Relaxed structures: AsOF

In AsOF, one As atom in 12 was replaced by Si or Ge. All runs used one cell of 36 atoms, in which the atoms and the lattice relaxed.

Si substituting for As in AsOF (Cc), 1 in 12, spin-polarized, relaxed in r2SCAN+rVV10:
36
Lattice="-0.404 -0.0123 9.1504 -6.5558 -4.5333 -4.4177 6.6544 -4.6704 4.4322" pbc="T T T"
F -3.918 -5.652 -2.338
O -2.08 -5.169 -0.486
F -4.036 -3.493 -0.062
As -2.262 -3.467 0.066
O 0.195 -8.63 1.729
O 2.372 -4.024 1.663
O -2.166 -3.95 1.762
F 0.404 -5.679 2.122
As 2.181 -5.71 2.248
F -4.122 -5.614 2.239
As -2.343 -5.65 2.311
As -0.157 -1.104 2.315
O 2.27 -5.221 3.947
O -2.218 -5.184 4.009
O -0.074 -0.599 4.007
F 4.913 -3.577 4.307
F 0.332 -3.524 4.395
F -4.024 -3.354 4.436
As 2.098 -3.534 4.536
As -0.153 -8.116 4.609
Si -2.484 -3.73 4.728
O 2.168 -4.024 6.236
O -0.064 -8.617 6.305
O -2.347 -4.063 6.326
F 4.729 -5.683 6.585
F 0.193 -5.678 6.684
As 1.972 -5.708 6.824
As -0.347 -1.104 6.867
As -2.546 -5.718 6.988
O 2.035 -5.214 8.522
O -0.201 -0.619 8.569
F 4.628 -3.595 8.904
F 0.086 -3.55 9.009
As 1.863 -3.535 9.118
As -0.278 -8.143 9.185
F 4.533 -5.729 11.235

Si substituting for As in AsOF (Cc), 1 in 12, spin-polarized, relaxed in rVV10:
36
Lattice="-0.3628 -0.0054 9.1681 -6.5207 -4.6832 -4.4579 6.6356 -4.8431 4.4662" pbc="T T T"
F -3.912 -5.956 -2.411
O -2.085 -5.355 -0.47
F -1.622 -8.28 -0.15
F -4.027 -3.502 -0.134
As -2.193 -3.584 0.035
O 2.352 -4.159 1.715
O 0.225 -8.919 1.77
O -2.152 -4.064 1.776
F 0.386 -5.984 2.077
F -4.11 -5.893 2.165
As 2.225 -5.908 2.261
As -2.268 -5.824 2.289
As -0.102 -1.136 2.322
O -2.209 -5.356 4.035
O 2.241 -5.418 4.004
O -0.106 -0.626 4.056
F 0.323 -3.538 4.379
F -3.957 -3.394 4.421
As -0.076 -8.402 4.615
As 2.145 -3.666 4.552
Si -2.407 -3.854 4.726
O -2.303 -4.187 6.348
O 2.165 -4.156 6.298
O -0.041 -8.908 6.354
F 4.71 -5.974 6.532
F 0.212 -5.999 6.661
As 2.052 -5.904 6.848
As -0.279 -1.135 6.886
As -2.44 -5.908 6.984
O 2.046 -5.409 8.589
O -0.17 -0.645 8.632
F 4.611 -3.603 8.914
F 0.105 -3.569 8.989
As 1.942 -3.663 9.143
As -0.161 -8.427 9.2
F 4.518 -6.028 11.279

Ge substituting for As in AsOF (Cc), 1 in 12, spin-polarized, relaxed in r2SCAN+rVV10:
36
Lattice="-0.3966 -0.0013 9.1188 -6.5712 -4.6022 -4.4141 6.5996 -4.6401 4.4154" pbc="T T T"
F -3.927 -5.655 -2.357
O -2.108 -5.198 -0.477
As -0.002 -8.154 0.007
F -4.044 -3.509 -0.012
As -2.268 -3.508 0.109
O 0.086 -8.643 1.707
O 2.326 -4.009 1.657
O -2.175 -4.035 1.8
F 0.369 -5.696 2.053
F -4.151 -5.693 2.207
As 2.142 -5.701 2.225
As -2.371 -5.755 2.3
As -0.094 -1.091 2.292
O 2.171 -5.21 3.929
O -2.235 -5.33 4.002
O 0.001 -0.599 3.988
F 4.793 -3.58 4.293
F -4.171 -3.366 4.349
F 0.208 -3.536 4.407
As 1.999 -3.526 4.513
As -0.2 -8.157 4.575
Ge -2.448 -3.664 4.619
O 2.108 -4.01 6.208
O -0.112 -8.651 6.271
O -2.349 -4.009 6.365
F 4.726 -5.739 6.608
F 0.187 -5.718 6.68
As 1.964 -5.704 6.804
As -0.321 -1.098 6.849
As -2.546 -5.684 6.941
O 2.036 -5.193 8.495
O -0.231 -0.601 8.548
F 4.599 -3.628 8.849
F 0.078 -3.528 8.944
As 1.854 -3.509 9.078
F 4.503 -5.716 11.136

Ge substituting for As in AsOF (Cc), 1 in 12, spin-polarized, relaxed in rVV10:
36
Lattice="-0.3558 0.0033 9.1256 -6.5376 -4.7747 -4.4477 6.5672 -4.8117 4.4444" pbc="T T T"
F -3.931 -5.983 -2.435
O -2.129 -5.399 -0.457
F -4.04 -3.524 -0.047
As -2.204 -3.646 0.094
O 0.097 -8.953 1.746
O 2.29 -4.145 1.712
O -2.153 -4.187 1.829
F 0.351 -6.02 1.998
F -4.142 -6.006 2.136
As 2.18 -5.905 2.229
As -2.299 -5.97 2.286
As -0.035 -1.122 2.29
O -2.225 -5.544 4.031
O 2.131 -5.416 3.98
O -0.005 -0.63 4.031
F 4.767 -3.585 4.284
F -4.123 -3.396 4.297
F 0.176 -3.548 4.375
As 2.039 -3.672 4.525
As -0.136 -8.466 4.573
Ge -2.352 -3.793 4.589
O -0.118 -8.963 6.313
O 2.092 -4.154 6.263
O -2.324 -4.146 6.389
F 4.693 -6.037 6.569
F 0.199 -6.053 6.662
As 2.032 -5.912 6.829
As -2.449 -5.884 6.924
As -0.257 -1.13 6.857
O 2.034 -5.386 8.56
O -0.204 -0.626 8.6
F 4.568 -3.66 8.825
F 0.091 -3.54 8.914
As -0.29 -8.459 9.127
As 1.927 -3.636 9.096
F 4.475 -6.019 11.16
